Relaxed structures: Y3Rh2Au3

Films of Y3Rh2Au3 with (10-10) faces were cut to different thicknesses. Each has the bulk's composition, and bare surfaces. Indices refer to the conventional cell of the ordered crystal (P-62m). The in-plane lattice was held at the bulk's, and all atoms relaxed.

Y3Rh2Au3 (P-62m), relaxed in r2SCAN:
{"group": "P-62m", "cell": {"a": 7.2, "c": 3.682}, "sites": [["Au", "3g", 0, 0.2314, 0.5], ["Rh", "2d", "1/3", "2/3", 0.5], ["Y", "3f", 0, 0.5968, 0]]}

Y3Rh2Au3 (P-62m), relaxed in PBEsol:
{"group": "P-62m", "cell": {"a": 7.122, "c": 3.656}, "sites": [["Au", "3g", 0, 0.2309, 0.5], ["Rh", "2d", "1/3", "2/3", 0.5], ["Y", "3f", 0, 0.5972, 0]]}

The (10-10) surface of Y3Rh2Au3 (P-62m), 6.2 Å film, relaxed in r2SCAN:
8
Lattice="7.1996 0 0 0 3.6822 0 0 0 17.9678" pbc="T T F"
Y 2.092 0 6.665
Rh 0.05 1.841 6.951
Au 4.469 1.841 7.376
Y 6.451 0 8.984
Au 1.926 1.841 8.984
Au 4.469 1.841 10.592
Rh 0.05 1.841 11.017
Y 2.092 0 11.303

The (10-10) surface of Y3Rh2Au3 (P-62m), 6.2 Å film, relaxed in PBEsol:
8
Lattice="7.1219 0 0 0 3.6558 0 0 0 17.9678" pbc="T T F"
Y 2.047 0 6.671
Rh 0.06 1.828 7.013
Au 4.415 1.828 7.407
Y 6.344 0 8.984
Au 1.977 1.828 8.984
Au 4.415 1.828 10.561
Rh 0.06 1.828 10.955
Y 2.047 0 11.296

The (10-10) surface of Y3Rh2Au3 (P-62m), 12.3 Å film, relaxed in r2SCAN:
16
Lattice="7.1996 0 0 0 3.6822 0 0 0 24.1351" pbc="T T F"
Y 2.148 0 6.691
Rh 0.138 1.841 6.911
Au 4.52 1.841 7.331
Y 6.458 0 8.862
Au 1.933 1.841 9.029
Au 4.386 1.841 10.386
Rh 7.111 1.841 10.994
Y 2.104 0 11.505
Y 5.704 0 12.63
Rh 3.512 1.841 13.141
Au 0.786 1.841 13.749
Au 5.533 1.841 15.106
Y 2.858 0 15.273
Au 0.92 1.841 16.805
Rh 3.738 1.841 17.224
Y 5.748 0 17.444

The (10-10) surface of Y3Rh2Au3 (P-62m), 12.3 Å film, relaxed in PBEsol:
16
Lattice="7.1219 0 0 0 3.6558 0 0 0 24.1351" pbc="T T F"
Y 2.101 0 6.715
Rh 0.108 1.828 6.974
Au 4.437 1.828 7.437
Y 6.387 0 8.905
Au 1.931 1.828 9.039
Au 4.357 1.828 10.407
Rh 7.067 1.828 11.014
Y 2.1 0 11.498
Y 5.661 0 12.637
Rh 3.506 1.828 13.121
Au 0.796 1.828 13.728
Au 5.492 1.828 15.096
Y 2.826 0 15.23
Au 0.876 1.828 16.698
Rh 3.669 1.828 17.161
Y 5.662 0 17.42

The (10-10) surface of Y3Rh2Au3 (P-62m), 18.5 Å film, relaxed in r2SCAN:
24
Lattice="7.1996 0 0 0 3.6822 0 0 0 30.3024" pbc="T T F"
Y 2.155 0 6.663
Rh 0.142 1.841 6.866
Au 4.516 1.841 7.311
Y 6.47 0 8.83
Au 1.918 1.841 9
Au 4.397 1.841 10.348
Rh 7.113 1.841 10.986
Y 2.116 0 11.457
Y 5.73 0 12.616
Rh 3.6 1.841 13.111
Au 0.82 1.841 13.703
Y 2.889 0 15.151
Au 5.555 1.841 15.151
Au 0.82 1.841 16.6
Rh 3.6 1.841 17.191
Y 5.73 0 17.686
Y 2.116 0 18.846
Rh 7.113 1.841 19.317
Au 4.397 1.841 19.955
Au 1.918 1.841 21.302
Y 6.47 0 21.473
Au 4.516 1.841 22.991
Rh 0.142 1.841 23.436
Y 2.155 0 23.64

The (10-10) surface of Y3Rh2Au3 (P-62m), 18.5 Å film, relaxed in PBEsol:
24
Lattice="7.1219 0 0 0 3.6558 0 0 0 30.3024" pbc="T T F"
Y 2.108 0 6.723
Rh 0.109 1.828 6.967
Au 4.435 1.828 7.447
Y 6.396 0 8.906
Au 1.915 1.828 9.046
Au 4.362 1.828 10.406
Rh 7.064 1.828 11.036
Y 2.104 0 11.489
Y 5.678 0 12.649
Rh 3.564 1.828 13.126
Au 0.816 1.828 13.725
Y 2.86 0 15.151
Au 5.496 1.828 15.151
Au 0.816 1.828 16.577
Rh 3.564 1.828 17.176
Y 5.678 0 17.654
Y 2.104 0 18.813
Rh 7.064 1.828 19.267
Au 4.362 1.828 19.897
Au 1.915 1.828 21.256
Y 6.396 0 21.397
Au 4.435 1.828 22.856
Rh 0.109 1.828 23.335
Y 2.108 0 23.579
